Relaxed structures: YbB6

Films of YbB6 with (110) faces were cut to different thicknesses. Each has the bulk's composition, and bare surfaces. The in-plane lattice was held at the bulk's, and all atoms relaxed.

YbB6 (Pm-3m), relaxed in r2SCAN (VASP):
{"group": "Pm-3m", "cell": {"a": 4.11}, "sites": [["B", "6f", 0.2012, 0.5, 0.5], ["Yb", "1a", 0, 0, 0]]}

YbB6 (Pm-3m), relaxed in PBEsol (VASP):
{"group": "Pm-3m", "cell": {"a": 4.1}, "sites": [["B", "6f", 0.2009, 0.5, 0.5], ["Yb", "1a", 0, 0, 0]]}

The (110) surface of YbB6 (Pm-3m), 5.8 Å film, relaxed in r2SCAN (VASP):
14
Lattice="4.1097 0 0 0 5.812 0 0 0 17.6337" pbc="T T F"
B 2.055 0.824 6.502
B 2.055 4.988 6.502
B 0.812 0 7.341
B 3.298 0 7.341
Yb 0 2.906 7.512
B 2.055 0.836 8.253
B 2.055 4.976 8.253
B 2.055 2.07 9.381
B 2.055 3.742 9.381
Yb 0 0 10.122
B 0.812 2.906 10.293
B 3.298 2.906 10.293
B 2.055 2.082 11.132
B 2.055 3.73 11.132

The (110) surface of YbB6 (Pm-3m), 5.8 Å film, relaxed in PBEsol (VASP):
14
Lattice="4.1004 0 0 0 5.7989 0 0 0 17.6337" pbc="T T F"
B 2.05 0.828 6.499
B 2.05 4.971 6.499
B 0.811 0 7.345
B 3.289 0 7.345
Yb 0 2.899 7.554
B 2.05 0.84 8.248
B 2.05 4.959 8.248
B 2.05 2.06 9.385
B 2.05 3.739 9.385
Yb 0 0 10.079
B 0.811 2.899 10.289
B 3.289 2.899 10.289
B 2.05 2.072 11.135
B 2.05 3.727 11.135

The (110) surface of YbB6 (Pm-3m), 8.7 Å film, relaxed in r2SCAN (VASP):
21
Lattice="4.1097 0 0 0 5.812 0 0 0 20.5331" pbc="T T F"
B 2.055 0.826 6.496
B 2.055 4.986 6.496
B 0.812 0 7.341
B 3.298 0 7.341
Yb 0 2.906 7.481
B 2.055 0.842 8.248
B 2.055 4.97 8.248
B 2.055 2.04 9.4
B 2.055 3.772 9.4
Yb 0 0 10.267
B 0.828 2.906 10.267
B 3.281 2.906 10.267
B 2.055 2.04 11.133
B 2.055 3.772 11.133
B 2.055 0.842 12.285
B 2.055 4.97 12.285
Yb 0 2.906 13.052
B 0.812 0 13.192
B 3.298 0 13.192
B 2.055 0.826 14.037
B 2.055 4.986 14.037

The (110) surface of YbB6 (Pm-3m), 8.7 Å film, relaxed in PBEsol (VASP):
21
Lattice="4.1004 0 0 0 5.7989 0 0 0 20.5331" pbc="T T F"
B 2.05 0.828 6.498
B 2.05 4.971 6.498
B 0.81 0 7.349
B 3.29 0 7.349
Yb 0 2.899 7.526
B 2.05 0.844 8.248
B 2.05 4.954 8.248
B 2.05 2.033 9.401
B 2.05 3.766 9.401
Yb 0 0 10.267
B 0.826 2.899 10.267
B 3.274 2.899 10.267
B 2.05 2.033 11.132
B 2.05 3.766 11.132
B 2.05 0.844 12.285
B 2.05 4.954 12.285
Yb 0 2.899 13.007
B 0.81 0 13.184
B 3.29 0 13.184
B 2.05 0.828 14.035
B 2.05 4.971 14.035

The (110) surface of YbB6 (Pm-3m), 11.6 Å film, relaxed in r2SCAN (VASP):
28
Lattice="4.1097 0 0 0 5.812 0 0 0 23.4324" pbc="T T F"
B 2.055 0.827 6.493
B 2.055 4.985 6.493
B 0.812 0 7.335
B 3.298 0 7.335
Yb 0 2.906 7.492
B 2.055 0.843 8.243
B 2.055 4.969 8.243
B 2.055 2.04 9.396
B 2.055 3.772 9.396
Yb 0 0 10.233
B 0.828 2.906 10.263
B 3.282 2.906 10.263
B 2.055 2.038 11.13
B 2.055 3.774 11.13
B 2.055 0.868 12.303
B 2.055 4.944 12.303
B 0.828 0 13.169
B 3.282 0 13.169
Yb 0 2.906 13.199
B 2.055 0.866 14.037
B 2.055 4.946 14.037
B 2.055 2.063 15.189
B 2.055 3.749 15.189
Yb 0 0 15.941
B 0.812 2.906 16.098
B 3.298 2.906 16.098
B 2.055 2.079 16.94
B 2.055 3.733 16.94

The (110) surface of YbB6 (Pm-3m), 11.6 Å film, relaxed in PBEsol (VASP):
28
Lattice="4.1004 0 0 0 5.7989 0 0 0 23.4324" pbc="T T F"
B 2.05 0.829 6.497
B 2.05 4.97 6.497
B 0.81 0 7.345
B 3.29 0 7.345
Yb 0 2.899 7.545
B 2.05 0.846 8.245
B 2.05 4.953 8.245
B 2.05 2.034 9.4
B 2.05 3.765 9.4
Yb 0 0 10.234
B 0.825 2.899 10.267
B 3.275 2.899 10.267
B 2.05 2.032 11.132
B 2.05 3.767 11.132
B 2.05 0.868 12.301
B 2.05 4.931 12.301
B 0.825 0 13.165
B 3.275 0 13.165
Yb 0 2.899 13.198
B 2.05 0.866 14.033
B 2.05 4.933 14.033
B 2.05 2.053 15.188
B 2.05 3.745 15.188
Yb 0 0 15.887
B 0.81 2.899 16.088
B 3.29 2.899 16.088
B 2.05 2.07 16.936
B 2.05 3.729 16.936

The (110) surface of YbB6 (Pm-3m), 14.5 Å film, relaxed in r2SCAN (VASP):
35
Lattice="4.1097 0 0 0 5.812 0 0 0 26.3318" pbc="T T F"
B 2.055 0.828 6.49
B 2.055 4.984 6.49
B 0.811 0 7.33
B 3.298 0 7.33
Yb 0 2.906 7.506
B 2.055 0.843 8.239
B 2.055 4.969 8.239
B 2.055 2.041 9.391
B 2.055 3.771 9.391
Yb 0 0 10.261
B 0.828 2.906 10.261
B 3.282 2.906 10.261
B 2.055 2.037 11.127
B 2.055 3.775 11.127
B 2.055 0.869 12.299
B 2.055 4.943 12.299
B 0.827 0 13.166
B 3.283 0 13.166
Yb 0 2.906 13.166
B 2.055 0.869 14.033
B 2.055 4.943 14.033
B 2.055 2.037 15.205
B 2.055 3.775 15.205
Yb 0 0 16.071
B 0.828 2.906 16.071
B 3.282 2.906 16.071
B 2.055 2.041 16.94
B 2.055 3.771 16.94
B 2.055 0.843 18.093
B 2.055 4.969 18.093
Yb 0 2.906 18.825
B 0.811 0 19.002
B 3.298 0 19.002
B 2.055 0.828 19.842
B 2.055 4.984 19.842

The (110) surface of YbB6 (Pm-3m), 14.5 Å film, relaxed in PBEsol (VASP):
35
Lattice="4.1004 0 0 0 5.7989 0 0 0 26.3318" pbc="T T F"
B 2.05 0.831 6.497
B 2.05 4.968 6.497
B 0.81 0 7.34
B 3.291 0 7.34
Yb 0 2.899 7.572
B 2.05 0.845 8.243
B 2.05 4.954 8.243
B 2.05 2.033 9.398
B 2.05 3.766 9.398
Yb 0 0 10.288
B 0.825 2.899 10.266
B 3.275 2.899 10.266
B 2.05 2.031 11.132
B 2.05 3.768 11.132
B 2.05 0.868 12.3
B 2.05 4.931 12.3
B 0.824 0 13.166
B 3.276 0 13.166
Yb 0 2.899 13.166
B 2.05 0.868 14.032
B 2.05 4.931 14.032
B 2.05 2.031 15.2
B 2.05 3.768 15.2
Yb 0 0 16.043
B 0.825 2.899 16.066
B 3.275 2.899 16.066
B 2.05 2.033 16.933
B 2.05 3.766 16.933
B 2.05 0.845 18.089
B 2.05 4.954 18.089
Yb 0 2.899 18.76
B 0.81 0 18.992
B 3.291 0 18.992
B 2.05 0.831 19.834
B 2.05 4.968 19.834
